Relaxed structures: Ba3Pd3Cu

The outermost plane of Pd on both faces of a (001) film of Ba3Pd3Cu was replaced by Zn, Rh or Pt. The film has 14 atoms in its cell. They relaxed, at the in-plane lattice that an earlier step gave it.

A (001) film of Ba3Pd3Cu, about 15 Å thick (on the ordered crystal's own axes), with Pt for the outermost Pd, relaxed in PBEsol:
14
Lattice="4.3575 0 0 -2.1788 5.7403 0 0 0 25.7799" pbc="T T F"
Ba 0 1.309 6.471
Pt 0 4.848 6.874
Ba 2.179 4.072 8.887
Pd 2.179 0.817 8.992
Cu 0 5.107 11.109
Ba 0 1.77 11.245
Pd 2.179 4.691 12.324
Pd 2.179 0.386 13.456
Ba 0 3.307 14.535
Cu 2.179 5.71 14.671
Pd 2.179 4.26 16.788
Ba 2.179 1.005 16.893
Pt 0 0.229 18.906
Ba 0 3.769 19.309
